Relaxed structures: CaSnO3

The amount of Lu in CaSnO3 was varied, by putting it in place of one Ca atom in cells of 40 and 20 atoms. In each cell the atoms and the lattice relaxed.

Lu substituting for Ca in CaSnO3 (R-3), 12.5% Lu, relaxed in r2SCAN:
{"group": "R3", "cell": {"a": 11.075, "c": 15.168}, "sites": [["Ca", "3a", 0, 0, 0.1361], ["Ca", "9b", 0.0018, 0.5011, 0.8624], ["Ca", "9b", 0.0045, 0.5021, 0.1365], ["Lu", "3a", 0, 0, 0.8597], ["O", "9b", 0.0106, 0.3156, 0.0742], ["O", "9b", 0.0109, 0.8152, 0.077], ["O", "9b", 0.0176, 0.8646, 0.7473], ["O", "9b", 0.027, 0.6793, 0.5914], ["O", "9b", 0.028, 0.1799, 0.5917], ["O", "9b", 0.1575, 0.0191, 0.2557], ["O", "9b", 0.16, 0.484, 0.5892], ["O", "9b", 0.1768, 0.1478, 0.4096], ["Sn", "3a", 0, 0, 0.3454], ["Sn", "3a", 0, 0, 0.6512], ["Sn", "9b", 0.0001, 0.5012, 0.348], ["Sn", "9b", 0.0003, 0.5012, 0.6528]]}

Lu substituting for Ca in CaSnO3 (R-3), 12.5% Lu, relaxed in PBEsol:
{"group": "R3", "cell": {"a": 11.075, "c": 15.105}, "sites": [["Ca", "3a", 0, 0, 0.1361], ["Ca", "9b", 0.0017, 0.5009, 0.8625], ["Ca", "9b", 0.0042, 0.5021, 0.1364], ["Lu", "3a", 0, 0, 0.8598], ["O", "9b", 0.0111, 0.3166, 0.0749], ["O", "9b", 0.0114, 0.8159, 0.0778], ["O", "9b", 0.0168, 0.8643, 0.7479], ["O", "9b", 0.0268, 0.6799, 0.5907], ["O", "9b", 0.0278, 0.1802, 0.5909], ["O", "9b", 0.157, 0.0184, 0.255], ["O", "9b", 0.1604, 0.4839, 0.5885], ["O", "9b", 0.1773, 0.1487, 0.4103], ["Sn", "3a", 0, 0, 0.3459], ["Sn", "3a", 0, 0, 0.6508], ["Sn", "9b", 0.0001, 0.5011, 0.3484], ["Sn", "9b", 0.0002, 0.5013, 0.6524]]}

Lu substituting for Ca in CaSnO3 (R-3), 12.5% Lu, relaxed in HSE06:
{"group": "R3", "cell": {"a": 11.055, "c": 15.205}, "sites": [["Ca", "3a", 0, 0, 0.1362], ["Ca", "9b", 0.002, 0.5013, 0.8624], ["Ca", "9b", 0.0048, 0.5021, 0.1364], ["Lu", "3a", 0, 0, 0.8594], ["O", "9b", 0.0106, 0.3154, 0.0737], ["O", "9b", 0.0106, 0.8151, 0.0765], ["O", "9b", 0.0178, 0.8643, 0.7469], ["O", "9b", 0.027, 0.6788, 0.592], ["O", "9b", 0.0281, 0.1801, 0.5921], ["O", "9b", 0.1577, 0.0192, 0.2564], ["O", "9b", 0.1593, 0.4838, 0.5897], ["O", "9b", 0.1764, 0.1477, 0.4089], ["Sn", "3a", 0, 0, 0.3451], ["Sn", "3a", 0, 0, 0.6514], ["Sn", "9b", 0.0001, 0.5011, 0.3477], ["Sn", "9b", 0.0003, 0.5013, 0.6532]]}

Lu substituting for Ca in CaSnO3 (R-3), 25% Lu, relaxed in r2SCAN:
20
Lattice="2.7872 -4.8275 0 2.7872 4.8275 0 -2.7872 -1.6092 10.0245" pbc="T T T"
Sn 2.787 -1.609 0.223
O 1.605 -3.02 1.205
O 2.157 0.12 1.205
O 1.812 2.9 1.205
Ca 0 0 2.041
Lu 2.787 1.609 2.919
O 0.754 -1.447 3.844
O 3.944 0.07 3.844
O 0.876 1.377 3.844
Sn 2.787 -1.609 4.739
Sn 0 0 5.233
O 2.14 -3.127 6.164
O -1.15 -1.411 6.164
O 1.796 -0.29 6.164
Ca 0 -3.218 7.015
Ca 2.787 -1.609 7.912
O 0.947 -4.568 8.912
O 0.696 -1.723 8.912
O 1.145 1.464 8.912
Sn 0 0 9.786

Lu substituting for Ca in CaSnO3 (R-3), 25% Lu, relaxed in PBEsol:
20
Lattice="2.7857 -4.825 0 2.7857 4.825 0 -2.7857 -1.6083 9.9881" pbc="T T T"
Sn 2.786 -1.608 0.254
O 1.595 -3.034 1.23
O 2.146 0.136 1.23
O 1.83 2.898 1.23
Ca 0 0 2.006
Lu 2.786 1.608 2.901
O 0.84 -1.435 3.804
O 3.908 -0.01 3.804
O 0.823 1.445 3.804
Sn 2.786 -1.608 4.735
Sn 0 0 5.213
O 2.11 -3.109 6.126
O -1.148 -1.443 6.126
O 1.824 -0.273 6.126
Ca 0 -3.217 7.033
Ca 2.786 -1.608 7.902
O 0.924 -4.576 8.874
O 0.715 -1.737 8.874
O 1.147 1.487 8.874
Sn 0 0 9.735
